Lu2NiZn (Fm-3m)

Lu2NiZn was built from Y2NiZn (Fm-3m) by replacing Y by Lu.

How was it computed?
r2SCAN: meta-GGA DFT (our DFT code), gave the structure
PBEsol: plane-wave DFT (our DFT code), relaxed for itself

Computing times, on virtual CPUs of a shared AMD EPYC server
Method | k-points | One run
r2SCAN (our DFT code) | 10×10×10 | 33 s on 1 CPU
PBEsol (our DFT code) | 10×10×10 | 20 s on 1 CPU
r2SCAN+rVV10 (our DFT code) | 10×10×10 | 21 s on 1 CPU
HSE06 (our DFT code) | 8×8×8 | 38 s on 4 CPUs
HISS (our DFT code) | 8×8×8 | 40 s on 4 CPUs
One run is the wall time to compute the 4-atom cell from scratch, at fixed geometry with those k-points, plus any analysis of its bands, orbitals and charges, which differs between methods.

The properties listed below are for a state with no moment on Ni. The plasma energy is the unscreened one, from the bands' slopes on the Fermi surface, which was sampled on a fine grid of its own, and not on the k-mesh. It is not the plasmon's energy, which is shifted by transitions between bands. Among metals that have been measured, Drude fits to optical data mostly come within 10% of such values for simple and noble metals. They are up to about 40% lower for transition metals and their compounds, and lower still for strongly correlated ones. The resistivity is only the part that phonons cause in a perfect, ordered crystal, by the Boltzmann equation with harmonic phonons and no thermal expansion. ABINIT's is scaled to our DFT code's PBEsol plasma energy. In tests, half of 74 compounds measured 1.1 to 2 times r2SCAN's value, or 1.2 to 2.1 times PBEsol's, in part from their defects. A quarter measured more, carbides often several times as much, and a few about a third less than was computed.

What does the calculation predict?
Method | Formation energy (eV/atom) | Volume per atom (Å³) | Resistivity from phonons at 300 K (mean over directions), in μΩ cm | Drude plasma energy (mean over directions), in eV
r2SCAN | −0.394 | 19.04 | 21.2 | 4.70
PBEsol | −0.376 | 18.57 | 20.6 | 4.50

It has no band gap in r2SCAN, and the states at the Fermi level are mainly Lu d and Ni d. It has none in HSE06 or HISS either. In ABINIT, PBEsol gives a resistivity from phonons at 300 K (mean over directions) of 23.5 μΩ cm (while in our DFT code it gives 20.6 μΩ cm). BLYP in the program VASP disagrees on the volume per atom, giving 20.43 Å³.

What is known of its stability?
At 0 K, r2SCAN finds no imaginary vibration in a supercell of 108 atoms.

Where are the atoms?
{"space_group": "Fm-3m (No. 225)", "abc_angstrom": [6.729, 6.729, 6.729], "angles": [90, 90, 90], "sites": [["Ni", "4a", 0, 0, 0], ["Zn", "4b", 0, 0, 0.5], ["Lu", "8c", 0.25, 0.25, 0.25]]}